KAgH2O2 (Amm2)

This crystal was modelled from NaLiH2O2 (Amm2; itself made from NaOH by substitution) by replacing Na by K, then replacing Li by Ag.

How was it computed?
The geometry is from PBE (VASP, 520 eV cutoff) under symmetry constraints. Values from the machine-learned potential SevenNet-l3i5 follow a separate relaxation.

Computing times, on virtual CPUs of a shared server
Method | k-points | One run
PBE (VASP) | 10×10×10 | 5 min on 2 CPUs
SevenNet-l3i5 | n/a | under 1 s on 1 CPU
One run is the wall time to compute the 6-atom cell from scratch, at fixed geometry with those k-points, plus any analysis of its bands, orbitals and charges, which differs between methods.

An atom moved by 0.8 Å as the cell relaxed, so its bonds may not be those that it was built with. The cell's proportions changed by 30% as it relaxed. A machine-learned potential finds that this structure, once disturbed, distorts and gains at least 71 meV per atom.

Where are the atoms?
data_KAgH2O2
_symmetry_space_group_name_H-M 'Amm2'
_symmetry_Int_Tables_number 38
_cell_length_a 3.57
_cell_length_b 3.598
_cell_length_c 12.799
_cell_angle_alpha 90
_cell_angle_beta 90
_cell_angle_gamma 90
loop_
_atom_site_label
_atom_site_fract_x
_atom_site_fract_y
_atom_site_fract_z
H1 0 0 0.9807
H2 0.5 0 0.0418
Ag1 0 0 0.6171
O1 0.5 0 0.1187
O2 0 0 0.9045
K1 0.5 0 0.3371

K has 5 O at 2.68 to 2.80 Å.

What does the calculation predict?
Band gap (eV): PBE gives 0.07
Formation energy (eV/atom): PBE gives −0.821, SevenNet-l3i5 gives −0.826
Volume per atom (Å³): PBE gives 13.70, SevenNet-l3i5 gives 13.96

What is known of its stability?
At 0 K, SevenNet-l3i5 finds it unstable, with imaginary vibration at the zone centre (down to 322i cm⁻¹).